Relaxed structures: AgAl

The outermost plane of Al on both faces of a (11-20) film of AgAl was replaced by Ga, In or Sn. The film has 12 atoms in its cell. They relaxed, at the in-plane lattice that an earlier step gave it.

A (11-20) film of AgAl, about 9 Å thick, relaxed in PBE (VASP):
12
Lattice="4.4036 0 0 0 5.1611 0 0 0 20.4308" pbc="T T F"
Al 0 0.759 6.644
Ag 2.202 4.412 6.628
Ag 2.202 1.803 7.913
Al 0 3.361 7.875
Al 0 0.828 9.524
Ag 2.202 4.32 9.499
Ag 2.202 1.739 10.932
Al 0 3.408 10.907
Ag 2.202 4.384 12.517
Al 0 0.781 12.555
Ag 2.202 1.832 13.803
Al 0 3.34 13.787

A (11-20) film of AgAl, about 9 Å thick, with Ga for the outermost Al, relaxed in PBE (VASP):
12
Lattice="4.4036 0 0 0 5.1611 0 0 0 20.1802" pbc="T T F"
Ga 0 0.783 6.307
Ag 2.202 4.364 6.561
Ag 2.202 1.779 7.798
Al 0 3.368 7.842
Al 0 0.838 9.323
Ag 2.202 4.352 9.41
Ag 2.202 1.771 10.77
Al 0 3.418 10.857
Al 0 0.787 12.338
Ag 2.202 4.36 12.382
Ag 2.202 1.783 13.619
Ga 0 3.364 13.873

A (11-20) film of AgAl, about 9 Å thick, with In for the outermost Al, relaxed in PBE (VASP):
12
Lattice="4.4036 0 0 0 5.1611 0 0 0 20.1802" pbc="T T F"
In 0 0.909 5.956
Ag 2.202 4.257 6.506
Ag 2.202 1.732 7.844
Al 0 3.379 7.844
Al 0 0.855 9.318
Ag 2.202 4.352 9.376
Ag 2.202 1.771 10.804
Al 0 3.435 10.863
Al 0 0.798 12.337
Ag 2.202 4.313 12.336
Ag 2.202 1.676 13.674
In 0 3.489 14.225

A (11-20) film of AgAl, about 9 Å thick, with Sn for the outermost Al, relaxed in PBE (VASP):
12
Lattice="4.4036 0 0 0 5.1611 0 0 0 20.1802" pbc="T T F"
Sn 0 0.955 6.028
Ag 2.202 4.313 6.529
Al 0 3.412 7.726
Ag 2.202 1.742 7.883
Al 0 0.798 9.34
Ag 2.202 4.263 9.389
Ag 2.202 1.682 10.791
Al 0 3.378 10.84
Ag 2.202 4.323 12.297
Al 0 0.832 12.454
Ag 2.202 1.732 13.651
Sn 0 3.536 14.152
